Crystal record: AgAu3Cu2Ga4 (Amm2)

This crystal was built from Ag2CuIn2 (Fmm2; itself made from In by substitution) by replacing In by Ga, then replacing 75% of the Ag by Au in an ordered pattern.

How was it computed?
We optimised the atoms and lattice with plane-wave r2SCAN in our DFT code, keeping the symmetry. For comparison we relaxed it with PBEsol (our DFT code) and the machine-learned potential PET-OMat-S.

Computing times, on virtual CPUs of a shared AMD EPYC server
Method | k-points | One run
r2SCAN (our DFT code) | 7×7×7 | 2.8 min on 1 CPU
r2SCAN (VASP) | 7×7×7 | not given
PBEsol (our DFT code) | 7×7×7 | 1.9 min on 1 CPU
r2SCAN+SOC (our DFT code) | 7×7×7 | 4.1 min on 4 CPUs
HSE06 (our DFT code) | 7×7×7 | 3.2 min on 12 CPUs
PET-OMat-S | n/a | under 1 s on 1 CPU
One run is the wall time to compute the 10-atom cell from scratch, at fixed geometry with those k-points, plus any analysis of its bands, orbitals and charges, which differs between methods.

The density of states is a broadened average over interpolated bands, and can be 20% or more from the value at the Fermi level itself.

What does the calculation predict?
Method | Formation energy (eV/atom) | Volume per atom (Å³) | Density of states within 0.4 eV of E_F (states/eV per atom)
r2SCAN | −0.045 | 15.97 | 0.29
PBEsol | −0.090 | 15.59 | 0.29
PET-OMat-S | −0.085 | 16.49 | n/a

It has no band gap in r2SCAN. It has none in HSE06 either.

What is known of its stability?
At 0 K, PBEsol finds a vibration that is very soft or unstable. Its r2SCAN energy of mixing from Ag2CuGa2 and Au2CuGa2 in the I4mm structure is −5 meV/atom.

Where are the atoms?
data_AgAu3Cu2Ga4
_symmetry_space_group_name_H-M 'Amm2'
_symmetry_Int_Tables_number 38
_cell_length_a 4.904
_cell_length_b 4.906
_cell_length_c 13.28
_cell_angle_alpha 90
_cell_angle_beta 90
_cell_angle_gamma 90
loop_
_atom_site_label
_atom_site_fract_x
_atom_site_fract_y
_atom_site_fract_z
Cu1 0.5 0 0.1091
Cu2 0 0 0.6046
Au1 0 0 0.005
Au2 0.5 0 0.5076
Au3 0 0 0.3904
Ag1 0.5 0 0.8978
Ga1 0.5 0 0.3
Ga2 0 0 0.7979
Ga3 0 0 0.1921
Ga4 0.5 0 0.6954